Relaxed structures: Ga2PAs

A uniaxial stress strained Ga2PAs along [001]. Positive strain is tensile. The atoms and the rest of the lattice relaxed, so that the only stress is the imposed one.

Ga2PAs (P-4m2), -0.5% uniaxial strain along [001], relaxed in PBEsol (VASP):
{"group": "P-4m2", "cell": {"a": 3.929, "c": 5.518}, "sites": [["As", "1c", 0.5, 0.5, 0.5], ["Ga", "2g", 0, 0.5, 0.2408], ["P", "1a", 0, 0, 0]]}

Ga2PAs (P-4m2), +0.5% uniaxial strain along [001], relaxed in PBEsol (VASP):
{"group": "P-4m2", "cell": {"a": 3.917, "c": 5.573}, "sites": [["As", "1c", 0.5, 0.5, 0.5], ["Ga", "2g", 0, 0.5, 0.2409], ["P", "1a", 0, 0, 0]]}

Ga2PAs (P-4m2), +1% uniaxial strain along [001], relaxed in PBEsol (VASP):
{"group": "P-4m2", "cell": {"a": 3.911, "c": 5.601}, "sites": [["As", "1c", 0.5, 0.5, 0.5], ["Ga", "2g", 0, 0.5, 0.2409], ["P", "1a", 0, 0, 0]]}

Ga2PAs (P-4m2), +1% uniaxial strain along [001], other dimensions held, relaxed in PBEsol (VASP):
{"group": "P-4m2", "cell": {"a": 3.923, "c": 5.601}, "sites": [["As", "1c", 0.5, 0.5, 0.5], ["Ga", "2g", 0, 0.5, 0.241], ["P", "1a", 0, 0, 0]]}
